Relaxed structures: Pd13Au3

In Pd13Au3, one Pd atom in 26 (site 1 of 7) was replaced by Li or Ni. All runs used one cell of 32 atoms, in which the atoms and the lattice relaxed.

Pd13Au3 (Amm2), relaxed in r2SCAN:
{"group": "Amm2", "cell": {"a": 7.868, "b": 7.915, "c": 7.922}, "sites": [["Au", "2b", 0.5, 0, 0.5055], ["Au", "4c", 0.248, 0, 0.2511], ["Pd", "2a", 0, 0, 0.0001], ["Pd", "2a", 0, 0, 0.5049], ["Pd", "2b", 0.5, 0, 0.9999], ["Pd", "4c", 0.2487, 0, 0.7534], ["Pd", "4d", 0, 0.2466, 0.7522], ["Pd", "4e", 0.5, 0.2479, 0.7531], ["Pd", "8f", 0.2483, 0.2486, 0.0022]]}

Pd13Au3 (Amm2), relaxed in HSE06:
{"group": "Amm2", "cell": {"a": 7.604, "b": 7.969, "c": 8.15}, "sites": [["Au", "2b", 0.5, 0, 0.5038], ["Au", "4c", 0.2478, 0, 0.2516], ["Pd", "2a", 0, 0, 0.0016], ["Pd", "2a", 0, 0, 0.5035], ["Pd", "2b", 0.5, 0, 0.0018], ["Pd", "4c", 0.2493, 0, 0.7528], ["Pd", "4d", 0, 0.2442, 0.7524], ["Pd", "4e", 0.5, 0.2458, 0.7524], ["Pd", "8f", 0.248, 0.2476, 0.0024]]}

Li substituting for Pd (site 1 of 7) in Pd13Au3 (Amm2), 1 in 26, relaxed in r2SCAN:
32
Lattice="0 7.9691 0 0 0 -7.8958 -7.7965 0 0" pbc="T T T"
Pd -3.898 0 -7.889
Li 0 0 -7.887
Pd -5.879 1.969 -7.88
Pd -1.917 1.969 -7.88
Au -3.898 3.985 -7.851
Pd 0 3.985 -7.861
Pd -5.879 6 -7.88
Pd -1.917 6 -7.88
Au -5.895 0 -5.946
Au -1.901 0 -5.946
Pd -3.898 1.998 -5.906
Pd 0 2.013 -5.921
Pd -5.866 3.985 -5.898
Pd -1.93 3.985 -5.898
Pd -3.898 5.971 -5.906
Pd 0 5.956 -5.921
Pd -3.898 3.985 -3.954
Au -3.898 0 -3.91
Pd 0 0 -3.912
Pd -5.87 1.992 -3.929
Pd -1.926 1.992 -3.929
Pd 0 3.985 -3.942
Pd -5.87 5.977 -3.929
Pd -1.926 5.977 -3.929
Au -5.867 3.985 -1.964
Au -1.929 3.985 -1.964
Pd -5.879 0 -1.921
Pd -1.918 0 -1.921
Pd 0 1.941 -1.932
Pd -3.898 1.963 -1.941
Pd -3.898 6.006 -1.941
Pd 0 6.028 -1.932

Li substituting for Pd (site 1 of 7) in Pd13Au3 (Amm2), 1 in 26, relaxed in PBEsol:
32
Lattice="0 7.871 0 0 0 -7.8216 -7.761 0 0" pbc="T T T"
Pd -3.881 0 -7.816
Li 0 0 -7.812
Pd -5.852 1.946 -7.806
Pd -1.909 1.946 -7.806
Au -3.881 3.935 -7.781
Pd 0 3.935 -7.788
Pd -5.852 5.925 -7.806
Pd -1.909 5.925 -7.806
Au -5.866 0 -5.885
Au -1.895 0 -5.885
Pd -3.881 1.974 -5.851
Pd 0 1.989 -5.862
Pd -3.881 5.897 -5.851
Pd 0 5.882 -5.862
Pd -5.838 3.935 -5.843
Pd -1.923 3.935 -5.843
Au -3.881 0 -3.875
Pd 0 0 -3.874
Pd -5.842 1.968 -3.892
Pd -1.919 1.968 -3.892
Pd -3.881 3.935 -3.915
Pd 0 3.935 -3.905
Pd -5.842 5.903 -3.892
Pd -1.919 5.903 -3.892
Pd -5.852 0 -1.905
Pd -1.909 0 -1.905
Pd -3.881 1.939 -1.924
Pd 0 1.922 -1.918
Au -5.839 3.935 -1.945
Au -1.922 3.935 -1.945
Pd -3.881 5.932 -1.924
Pd 0 5.949 -1.918

Li substituting for Pd (site 1 of 7) in Pd13Au3 (Amm2), 1 in 26, relaxed in HSE06:
32
Lattice="0 8.0664 0 0 0 -7.982 -7.632 0 0" pbc="T T T"
Pd -3.816 0 -7.966
Pd -5.756 1.989 -7.961
Pd -1.876 1.989 -7.961
Pd -5.756 6.078 -7.961
Pd -1.876 6.078 -7.961
Au -3.816 4.033 -7.943
Pd 0 4.033 -7.942
Au -5.77 0 -6.007
Au -1.862 0 -6.007
Pd -3.816 2.024 -5.987
Pd 0 2.042 -5.997
Pd -5.735 4.033 -5.962
Pd -1.896 4.033 -5.962
Pd -3.816 6.042 -5.987
Pd 0 6.024 -5.997
Au -3.816 0 -3.962
Pd 0 0 -3.961
Pd -5.75 2.019 -3.974
Pd -1.882 2.019 -3.974
Pd -3.816 4.033 -3.994
Pd 0 4.033 -3.987
Pd -5.75 6.048 -3.974
Pd -1.882 6.048 -3.974
Pd -3.816 1.972 -1.954
Au -5.743 4.033 -1.983
Au -1.889 4.033 -1.983
Pd -3.816 6.094 -1.954
Pd -5.75 0 -1.944
Pd -1.882 0 -1.944
Pd 0 1.956 -1.936
Pd 0 6.111 -1.936
Li 0 0 -0.001

Ni substituting for Pd (site 1 of 7) in Pd13Au3 (Amm2), 1 in 26, spin-polarized, relaxed in r2SCAN:
32
Lattice="0 7.8594 0 0 0 -7.9084 -7.8894 0 0" pbc="T T T"
Pd -3.945 0 -7.904
Pd -5.967 1.921 -7.893
Pd -1.923 1.921 -7.893
Au -3.945 3.93 -7.867
Pd 0 3.93 -7.871
Pd -5.967 5.938 -7.893
Pd -1.923 5.938 -7.893
Au -5.947 0 -5.934
Au -1.942 0 -5.934
Pd -3.945 1.978 -5.915
Pd 0 1.963 -5.942
Pd -5.938 3.93 -5.911
Pd -1.952 3.93 -5.911
Pd -3.945 5.881 -5.915
Pd 0 5.897 -5.942
Pd -3.945 3.93 -3.958
Pd 0 3.93 -3.954
Au -3.945 0 -3.914
Pd 0 0 -3.919
Pd -5.944 1.97 -3.934
Pd -1.945 1.97 -3.934
Pd -5.944 5.889 -3.934
Pd -1.945 5.889 -3.934
Au -5.942 3.93 -1.963
Au -1.947 3.93 -1.963
Pd -5.939 0 -1.935
Pd -1.951 0 -1.935
Pd -3.945 1.945 -1.943
Pd 0 1.9 -1.927
Pd -3.945 5.914 -1.943
Pd 0 5.96 -1.927
Ni 0 0 -0.011

Ni substituting for Pd (site 1 of 7) in Pd13Au3 (Amm2), 1 in 26, spin-polarized, relaxed in PBEsol:
32
Lattice="0 7.832 0 0 0 -7.8301 -7.7801 0 0" pbc="T T T"
Pd -3.89 0 -7.827
Pd -5.877 1.925 -7.814
Pd -1.904 1.925 -7.814
Au -3.89 3.916 -7.789
Pd 0 3.916 -7.792
Pd -5.877 5.907 -7.814
Pd -1.904 5.907 -7.814
Au -5.877 0 -5.886
Au -1.903 0 -5.886
Pd -3.89 1.966 -5.856
Pd 0 1.967 -5.874
Pd -3.89 5.866 -5.856
Pd 0 5.865 -5.874
Pd -5.85 3.916 -5.849
Pd -1.93 3.916 -5.849
Au -3.89 0 -3.874
Pd 0 0 -3.876
Pd -5.855 1.961 -3.896
Pd -1.925 1.961 -3.896
Pd -3.89 3.916 -3.918
Pd 0 3.916 -3.915
Pd -5.855 5.871 -3.896
Pd -1.925 5.871 -3.896
Pd -5.869 0 -1.904
Pd -1.911 0 -1.904
Pd -3.89 1.935 -1.927
Pd 0 1.911 -1.915
Au -5.854 3.916 -1.945
Au -1.926 3.916 -1.945
Pd -3.89 5.897 -1.927
Pd 0 5.921 -1.915
Ni 0 0 -0.02

Ni substituting for Pd (site 1 of 7) in Pd13Au3 (Amm2), 1 in 26, spin-polarized, relaxed in HSE06:
32
Lattice="0 7.8747 0 0 0 -7.9616 -7.8617 0 0" pbc="T T T"
Pd -3.931 0 -7.944
Pd -5.963 1.947 -7.939
Pd -1.899 1.947 -7.939
Au -3.931 3.937 -7.932
Pd 0 3.937 -7.933
Pd -5.963 5.928 -7.939
Pd -1.899 5.928 -7.939
Au -5.908 0 -5.966
Au -1.954 0 -5.966
Pd -3.931 1.987 -5.952
Pd 0 1.963 -5.995
Pd -3.931 5.888 -5.952
Pd 0 5.912 -5.995
Pd -5.898 3.937 -5.943
Pd -1.963 3.937 -5.943
Pd 0 0 -3.964
Pd -5.941 1.981 -3.966
Pd -1.92 1.981 -3.966
Pd -3.931 3.937 -3.973
Pd 0 3.937 -3.971
Pd -5.941 5.894 -3.966
Pd -1.92 5.894 -3.966
Au -3.931 0 -3.946
Pd -5.903 0 -1.952
Pd -1.958 0 -1.952
Au -5.91 3.937 -1.979
Au -1.951 3.937 -1.979
Pd -3.931 1.932 -1.945
Pd 0 1.897 -1.944
Pd -3.931 5.942 -1.945
Pd 0 5.977 -1.944
Ni 0 0 -0.013
